Computed properties of SrCaNi2Zn (Imm2)

This crystal was built from SrCaPd2Zn (Imm2) by replacing Pd by Ni.

Method
We optimised the atoms and lattice with plane-wave r2SCAN in our DFT code, keeping the symmetry. For comparison we relaxed it with the hybrid HSE06 (our DFT code), PBEsol (our DFT code) and the machine-learned potential PET-OMat-S.

Computing times, on virtual CPUs of a shared AMD EPYC server
Method | k-points | One run
r2SCAN (our DFT code) | 10×10×10 | 1.8 min on 1 CPU
PBEsol (our DFT code) | 10×10×10 | 65 s on 1 CPU
r2SCAN+rVV10 (our DFT code) | 10×10×10 | 84 s on 1 CPU
MS-PBEl (VASP) | 10×10×10 | not given
HSE06 (our DFT code) | 8×8×8 | 82 s on 6 CPUs
PET-OMat-S | n/a | under 1 s on 1 CPU
PBEsol+DMFT (w2dynamics) | 8×8×8 | not given
One run is the wall time to compute the 5-atom cell from scratch, at fixed geometry with those k-points, plus any analysis of its bands, orbitals and charges, which differs between methods. DMFT's k-points and times are for primitive cells, which can have fewer atoms, and one run covers its bands and all the iterations of its loop.

The properties listed below are for a state with no moment on Ni. HSE06 tends to make a metal's bands too wide and its moments too large, so a GGA is often nearer to measurement. The density of states is a broadened average over interpolated bands, and can be 20% or more from the value at the Fermi level itself.

Properties
Formation energy (eV/atom): r2SCAN gives −0.121, HSE06 gives −0.120, PBEsol gives −0.148, PET-OMat-S gives −0.175
Volume per atom (Å³): r2SCAN gives 20.44, HSE06 gives 21.02, PBEsol gives 19.68, PET-OMat-S gives 20.63
Bulk modulus (GPa): PBEsol gives 57, PET-OMat-S gives 48
Density of states at E_F (states/eV per atom): r2SCAN gives 0.53, HSE06 gives 0.41, PBEsol gives 0.53
Shear modulus (GPa): PBEsol gives 29, PET-OMat-S gives 26
Debye temperature from elasticity (K): PBEsol gives 288, PET-OMat-S gives 275
Highest phonon at Γ (cm⁻¹): r2SCAN gives 220, HSE06 gives 206, PBEsol gives 214, PET-OMat-S gives 204

It has no band gap in r2SCAN. It has none in HSE06 either. Dynamical mean-field theory (PBEsol+DMFT in w2dynamics; U = 8.5 eV and J = 0.93 eV on Ni d) describes the paramagnet at 600 K. Such results depend on U and J. The paramagnet is a Fermi liquid. It has a mass enhancement of 1.2 and no large unscreened d moment.

Stability
At 0 K, r2SCAN finds no imaginary vibration at the zone centre.

Structure
The crystal is orthorhombic (Imm2). Its primitive cell in POSCAR format:
SrCaNi2Zn
1.0
-2.0964 2.6823 4.544
2.0964 -2.6823 4.544
2.0964 2.6823 -4.544
Ca Zn Sr Ni
1 1 1 2
Direct
0.6116 0.6116 0
0.2993 0.7993 0.5
0.9958 0.9958 0
0.5389 0.3007 0.2382
0.0624 0.3007 0.7618